Relaxed structures: ZrRh2Li

Shear strain was applied to ZrRh2Li between [110] and [001]. The strain is the decrease of the right angle between them, in hundredths of a radian. Indices refer to the conventional cell of the ordered crystal (P4/mmm). On the tetragonal axes of the simpler crystal in which Li and Zr aren't told apart, [001] is of the type <001> and [110] is of the type <100>. Only the atoms relaxed in the strained cells.

ZrRh2Li (P4/mmm), relaxed in LDA (VASP):
{"group": "P4/mmm", "cell": {"a": 4.081, "c": 3.435}, "sites": [["Li", "1c", 0.5, 0.5, 0], ["Rh", "2e", 0, 0.5, 0.5], ["Zr", "1a", 0, 0, 0]]}

ZrRh2Li (P4/mmm), relaxed in SOGGA11 (VASP):
{"group": "P4/mmm", "cell": {"a": 4.134, "c": 3.489}, "sites": [["Li", "1c", 0.5, 0.5, 0], ["Rh", "2e", 0, 0.5, 0.5], ["Zr", "1a", 0, 0, 0]]}

ZrRh2Li (P4/mmm), relaxed in TPSS (VASP):
{"group": "P4/mmm", "cell": {"a": 4.163, "c": 3.464}, "sites": [["Li", "1c", 0.5, 0.5, 0], ["Rh", "2e", 0, 0.5, 0.5], ["Zr", "1a", 0, 0, 0]]}

ZrRh2Li (P4/mmm), relaxed in HSE12 (our DFT code):
{"group": "P4/mmm", "cell": {"a": 4.161, "c": 3.401}, "sites": [["Li", "1c", 0.5, 0.5, 0], ["Rh", "2e", 0, 0.5, 0.5], ["Zr", "1a", 0, 0, 0]]}

ZrRh2Li (P4/mmm), +1.2% shear strain between [110] and [001], relaxed in r2SCAN (our DFT code):
{"group": "C2/m", "cell": {"a": 5.889, "b": 5.889, "c": 3.449, "beta": 90.69}, "sites": [["Li", "2b", 0, 0.5, 0], ["Rh", "4f", 0.25, 0.25, 0.5], ["Zr", "2a", 0, 0, 0]]}

ZrRh2Li (P4/mmm), +1.2% shear strain between [110] and [001], relaxed in PBEsol (our DFT code):
{"group": "C2/m", "cell": {"a": 5.829, "b": 5.829, "c": 3.449, "beta": 90.69}, "sites": [["Li", "2b", 0, 0.5, 0], ["Rh", "4f", 0.25, 0.25, 0.5], ["Zr", "2a", 0, 0, 0]]}

ZrRh2Li (P4/mmm), +1.2% shear strain between [110] and [001], relaxed in LDA (VASP):
{"group": "C2/m", "cell": {"a": 5.771, "b": 5.771, "c": 3.435, "beta": 90.69}, "sites": [["Li", "2b", 0, 0.5, 0], ["Rh", "4f", 0.25, 0.25, 0.5], ["Zr", "2a", 0, 0, 0]]}

ZrRh2Li (P4/mmm), +1.2% shear strain between [110] and [001], relaxed in TPSS (VASP):
{"group": "C2/m", "cell": {"a": 5.887, "b": 5.887, "c": 3.465, "beta": 90.69}, "sites": [["Li", "2b", 0, 0.5, 0], ["Rh", "4f", 0.25, 0.25, 0.5], ["Zr", "2a", 0, 0, 0]]}

ZrRh2Li (P4/mmm), +1.2% shear strain between [110] and [001], relaxed in HSE06 (our DFT code):
{"group": "C2/m", "cell": {"a": 5.887, "b": 5.887, "c": 3.411, "beta": 90.69}, "sites": [["Li", "2b", 0, 0.5, 0], ["Rh", "4f", 0.25, 0.25, 0.5], ["Zr", "2a", 0, 0, 0]]}

ZrRh2Li (P4/mmm), +1.2% shear strain between [110] and [001], relaxed in HSE12 (our DFT code):
{"group": "C2/m", "cell": {"a": 5.884, "b": 5.884, "c": 3.402, "beta": 90.69}, "sites": [["Li", "2b", 0, 0.5, 0], ["Rh", "4f", 0.25, 0.25, 0.5], ["Zr", "2a", 0, 0, 0]]}

ZrRh2Li (P4/mmm), +2.4% shear strain between [110] and [001], relaxed in r2SCAN (our DFT code):
{"group": "C2/m", "cell": {"a": 5.889, "b": 5.889, "c": 3.449, "beta": 91.38}, "sites": [["Li", "2b", 0, 0.5, 0], ["Rh", "4f", 0.25, 0.25, 0.5], ["Zr", "2a", 0, 0, 0]]}

ZrRh2Li (P4/mmm), +2.4% shear strain between [110] and [001], relaxed in PBEsol (our DFT code):
{"group": "C2/m", "cell": {"a": 5.829, "b": 5.829, "c": 3.449, "beta": 91.38}, "sites": [["Li", "2b", 0, 0.5, 0], ["Rh", "4f", 0.25, 0.25, 0.5], ["Zr", "2a", 0, 0, 0]]}

ZrRh2Li (P4/mmm), +2.4% shear strain between [110] and [001], relaxed in LDA (VASP):
{"group": "C2/m", "cell": {"a": 5.771, "b": 5.771, "c": 3.435, "beta": 91.38}, "sites": [["Li", "2b", 0, 0.5, 0], ["Rh", "4f", 0.25, 0.25, 0.5], ["Zr", "2a", 0, 0, 0]]}

ZrRh2Li (P4/mmm), +2.4% shear strain between [110] and [001], relaxed in TPSS (VASP):
{"group": "C2/m", "cell": {"a": 5.887, "b": 5.887, "c": 3.465, "beta": 91.38}, "sites": [["Li", "2b", 0, 0.5, 0], ["Rh", "4f", 0.25, 0.25, 0.5], ["Zr", "2a", 0, 0, 0]]}

ZrRh2Li (P4/mmm), +2.4% shear strain between [110] and [001], relaxed in HSE06 (our DFT code):
{"group": "C2/m", "cell": {"a": 5.888, "b": 5.887, "c": 3.412, "beta": 91.38}, "sites": [["Li", "2b", 0, 0.5, 0], ["Rh", "4f", 0.25, 0.25, 0.5], ["Zr", "2a", 0, 0, 0]]}

ZrRh2Li (P4/mmm), +2.4% shear strain between [110] and [001], relaxed in HSE12 (our DFT code):
{"group": "C2/m", "cell": {"a": 5.885, "b": 5.884, "c": 3.402, "beta": 91.38}, "sites": [["Li", "2b", 0, 0.5, 0], ["Rh", "4f", 0.25, 0.25, 0.5], ["Zr", "2a", 0, 0, 0]]}

ZrRh2Li (P4/mmm), +3.6% shear strain between [110] and [001], relaxed in r2SCAN (our DFT code):
{"group": "C2/m", "cell": {"a": 5.89, "b": 5.889, "c": 3.45, "beta": 92.06}, "sites": [["Li", "2b", 0, 0.5, 0], ["Rh", "4f", 0.25, 0.25, 0.5], ["Zr", "2a", 0, 0, 0]]}

ZrRh2Li (P4/mmm), +3.6% shear strain between [110] and [001], relaxed in PBEsol (our DFT code):
{"group": "C2/m", "cell": {"a": 5.83, "b": 5.829, "c": 3.45, "beta": 92.06}, "sites": [["Li", "2b", 0, 0.5, 0], ["Rh", "4f", 0.25, 0.25, 0.5], ["Zr", "2a", 0, 0, 0]]}

ZrRh2Li (P4/mmm), +3.6% shear strain between [110] and [001], relaxed in LDA (VASP):
{"group": "C2/m", "cell": {"a": 5.772, "b": 5.771, "c": 3.436, "beta": 92.06}, "sites": [["Li", "2b", 0, 0.5, 0], ["Rh", "4f", 0.25, 0.25, 0.5], ["Zr", "2a", 0, 0, 0]]}

ZrRh2Li (P4/mmm), +3.6% shear strain between [110] and [001], relaxed in SOGGA11 (VASP):
{"group": "C2/m", "cell": {"a": 5.846, "b": 5.846, "c": 3.49, "beta": 92.06}, "sites": [["Li", "2b", 0, 0.5, 0], ["Rh", "4f", 0.25, 0.25, 0.5], ["Zr", "2a", 0, 0, 0]]}

ZrRh2Li (P4/mmm), +3.6% shear strain between [110] and [001], relaxed in TPSS (VASP):
{"group": "C2/m", "cell": {"a": 5.888, "b": 5.887, "c": 3.465, "beta": 92.06}, "sites": [["Li", "2b", 0, 0.5, 0], ["Rh", "4f", 0.25, 0.25, 0.5], ["Zr", "2a", 0, 0, 0]]}

ZrRh2Li (P4/mmm), +3.6% shear strain between [110] and [001], relaxed in HSE06 (our DFT code):
{"group": "C2/m", "cell": {"a": 5.888, "b": 5.887, "c": 3.412, "beta": 92.06}, "sites": [["Li", "2b", 0, 0.5, 0], ["Rh", "4f", 0.25, 0.25, 0.5], ["Zr", "2a", 0, 0, 0]]}

ZrRh2Li (P4/mmm), +3.6% shear strain between [110] and [001], relaxed in HSE12 (our DFT code):
{"group": "C2/m", "cell": {"a": 5.885, "b": 5.884, "c": 3.402, "beta": 92.06}, "sites": [["Li", "2b", 0, 0.5, 0], ["Rh", "4f", 0.25, 0.25, 0.5], ["Zr", "2a", 0, 0, 0]]}
